Relaxed structures: ThPd4Al8

One point defect at a time was put into ThPd4Al8: Al vacancy (10-fold site); Th-on-Pd antisite. The perfect cell has 26 atoms. Its lattice was held, and the atoms relaxed.

ThPd4Al8 (C2/m), relaxed in r2SCAN:
{"group": "C2/m", "cell": {"a": 10.398, "b": 8.886, "c": 5.4, "beta": 121.29}, "sites": [["Al", "4g", 0, 0.35, 0], ["Al", "4h", 0, 0.2227, 0.5], ["Al", "4i", 0.1498, 0.5, 0.6497], ["Al", "4i", 0.2226, 0, 0.7225], ["Pd", "4e", 0.25, 0.25, 0], ["Pd", "4f", 0.25, 0.25, 0.5], ["Th", "2a", 0, 0, 0]]}

ThPd4Al8 (C2/m), relaxed in PBEsol:
{"group": "C2/m", "cell": {"a": 10.361, "b": 8.856, "c": 5.377, "beta": 121.27}, "sites": [["Al", "4g", 0, 0.3491, 0], ["Al", "4h", 0, 0.2214, 0.5], ["Al", "4i", 0.1508, 0.5, 0.6507], ["Al", "4i", 0.2214, 0, 0.7213], ["Pd", "4e", 0.25, 0.25, 0], ["Pd", "4f", 0.25, 0.25, 0.5], ["Th", "2a", 0, 0, 0]]}

A neutral Al vacancy (10-fold site) in ThPd4Al8 (C2/m), 26-atom cell, relaxed in r2SCAN:
25
Lattice="-4.443 4.443 -2.6998 -4.443 -4.443 -2.6998 -4.443 4.443 8.0995" pbc="T T T"
Pd -6.657 -2.196 -4.044
Pd -6.657 2.196 -4.044
Al -6.865 0 -2.707
Al -8.881 1.968 -2.707
Pd -6.672 2.223 -1.346
Al -3.132 0 -0.123
Al -5.793 0 0.03
Al -4.438 2.475 -0.008
Al -8.896 3.115 0.008
Al -6.448 4.443 -0.004
Pd -11.095 2.227 1.341
Pd -6.659 2.239 1.353
Pd -2.229 2.22 1.354
Pd -6.659 6.647 1.353
Al -6.942 0 2.714
Al -4.453 1.328 2.708
Al -8.924 1.954 2.707
Al -10.241 4.443 2.672
Th -4.47 4.443 2.732
Al -7.579 4.443 2.809
Pd -6.652 2.216 4.041
Al -4.481 2.489 5.407
Al -8.778 3.134 5.392
Al -8.778 5.752 5.392
Th -4.485 4.443 8.069

A neutral Al vacancy (10-fold site) in ThPd4Al8 (C2/m), 26-atom cell, relaxed in PBEsol:
25
Lattice="-4.4281 4.4281 -2.6887 -4.4281 -4.4281 -2.6887 -4.4281 4.4281 8.066" pbc="T T T"
Pd -6.634 -2.187 -4.026
Pd -6.634 2.187 -4.026
Al -6.846 0 -2.692
Al -8.85 1.955 -2.69
Pd -6.642 2.219 -1.342
Al -3.101 0 -0.151
Al -5.777 0 0.025
Th -0.032 0 -0.01
Al -4.422 2.473 -0.002
Al -8.865 3.094 0.015
Al -6.423 4.428 -0.002
Pd -11.067 2.228 1.335
Pd -6.643 2.228 1.347
Pd -2.214 2.209 1.347
Pd -6.643 6.629 1.347
Al -6.923 0 2.699
Al -4.437 1.334 2.703
Al -8.914 1.897 2.692
Al -10.206 4.428 2.667
Th -4.453 4.428 2.702
Al -7.542 4.428 2.816
Pd -6.639 2.2 4.024
Al -4.486 2.531 5.38
Al -8.742 3.115 5.364
Al -8.742 5.741 5.364

A neutral Th-on-Pd antisite in ThPd4Al8 (C2/m), 26-atom cell, relaxed in r2SCAN:
26
Lattice="-4.443 4.443 -2.6998 -4.443 -4.443 -2.6998 -4.443 4.443 8.0995" pbc="T T T"
Th -8.923 0.159 -5.141
Al -7.121 0.156 -2.652
Al -4.453 -1.234 -2.46
Al -9.157 2.22 -2.433
Pd -6.636 -2.096 -1.351
Pd -2.427 2.055 -1.363
Pd -2.191 -2.041 -1.267
Pd -6.897 2.385 -1.298
Al -5.769 0.224 -0.431
Al -3.137 0.033 -0.075
Al -4.507 2.595 -0.108
Al -6.377 4.467 0.045
Al -8.76 3.165 0.405
Pd -10.979 2.408 1.323
Pd -6.657 2.146 1.391
Al -6.455 -0.421 1.952
Al -4.315 1.173 2.02
Th -4.524 4.442 2.685
Al -8.896 1.662 2.764
Al -7.628 4.35 2.821
Al -10.101 4.004 3.382
Pd -2.931 1.868 4.023
Th -6.234 1.58 4.185
Al -6.526 4.504 5.285
Al -8.97 5.908 5.303
Al -4.246 3.261 5.723

A neutral Th-on-Pd antisite in ThPd4Al8 (C2/m), 26-atom cell, relaxed in PBEsol:
26
Lattice="-4.4281 4.4281 -2.6887 -4.4281 -4.4281 -2.6887 -4.4281 4.4281 8.066" pbc="T T T"
Th -8.884 0.143 -5.137
Al -7.112 0.137 -2.646
Al -4.443 -1.259 -2.506
Al -9.104 2.178 -2.438
Pd -6.601 -2.108 -1.36
Pd -2.415 2.044 -1.354
Pd -2.201 -2.044 -1.25
Pd -6.866 2.35 -1.283
Al -5.761 0.188 -0.418
Al -4.496 2.573 -0.106
Al -3.119 0.027 -0.043
Al -6.345 4.447 0.041
Al -8.751 3.132 0.369
Pd -10.94 2.389 1.323
Pd -6.64 2.19 1.399
Al -6.479 -0.331 1.988
Al -4.29 1.199 2.061
Th -4.509 4.416 2.681
Al -8.858 1.647 2.761
Al -7.608 4.38 2.788
Al -10.094 4.006 3.319
Pd -2.827 1.912 4.003
Th -6.224 1.626 4.172
Al -6.507 4.486 5.267
Al -8.947 5.882 5.29
Al -4.242 3.2 5.701
